Cubic Li3OI from first principles

This crystal was derived from Na3OI (Pm-3m) by replacing Na by Li.

Method
We optimised the atoms and lattice with plane-wave PBEsol in VASP, keeping the symmetry. We then ran the hybrid HSE06 (Quantum ESPRESSO) on the result.

Computing times, on virtual CPUs of a shared AMD EPYC server
Method | k-points | One run
PBEsol (VASP) | 6×6×6 | not given
r2SCAN (VASP) | 6×6×6 | not given
OFR2 (VASP) | 6×6×6 | not given
LC-ωPBE (VASP) | 3×3×3 | not given
HSE06 (Quantum ESPRESSO) | 3×3×3 | 2.5 min on 1 CPU
HSE06+BSE (VASP) | 8×8×8 | not given
One run is the wall time to compute the 5-atom cell from scratch, at fixed geometry with those k-points, plus any analysis of its bands, orbitals and charges, which differs between methods. The time of a method with +BSE in its name includes its semilocal bands and screening, but not the run whose gap it borrows.

The HSE06 k-mesh misses a band edge, which was reached by a step of 0.45 eV along the PBEsol bands. Spin-orbit coupling is left out of the properties listed below, though the crystal holds I. The formation energy's elemental references include the I2 molecule. For the thermal conductivity, force constants were fitted to randomly displaced supercells, with k-meshes of their own, for the phonons' Boltzmann equation with three-phonon, four-phonon and isotope scattering. The crystal is perfect, ordered and at its 0 K volume, and conduction and scattering by electrons are left out. With PBEsol, half of about 90 measured crystals came within a fifth and nine in ten within a factor of 1.7, not counting the softest and most anharmonic, for which no value is given. Heat that tunnels between modes is added, by Wigner's formula. Where vibrations are sensitive to thermal motion, as here, PBEsol has typically come out a sixth too low.

Structure
The crystal is cubic (Pm-3m). Its primitive cell in JSON:
{"lattice_angstrom": [[4.1035, 0.0, 0.0], [0.0, 4.1035, 0.0], [0.0, 0.0, 4.1035]], "species": ["O", "Li", "Li", "Li", "I"], "fractional": [[0.5, 0.5, 0.5], [0.0, 0.5, 0.5], [0.5, 0.0, 0.5], [0.5, 0.5, 0.0], [0.0, 0.0, 0.0]]}

Properties
Band gap (eV): PBEsol gives 3.93, HSE06 gives 5.35
Formation energy (eV/atom): PBEsol gives −1.612
Volume per atom (Å³): PBEsol gives 13.82
Mean lattice thermal conductivity at 300 K (W/(m K)): PBEsol gives 3.29

In PBEsol the gap is direct; the valence edge is mainly O p; the conduction edge is mainly Li p and I s. LC-ωPBE typically makes a semiconductor's gap 4.5 eV too wide. The hybrid LC-ωPBE in the program VASP disagrees on the band gap, giving 10.56 eV. Excitons were added by the Bethe-Salpeter equation (HSE06+BSE, in VASP), on r2SCAN bands moved rigidly to the gap of HSE06. The equation's k-mesh and limited bands can put its refractive index 5% off, or 10% near the absorption edge. HSE06's gap is often 1 to 3 eV too narrow in a wide-gap crystal, and about 1 eV in a thin film, which puts the excitons too low by as much, and an index up to 15% too high. In HSE06+BSE, the mean refractive index at 589 nm is 2.20.

Stability
At 0 K, PBEsol finds no imaginary vibration at the zone centre.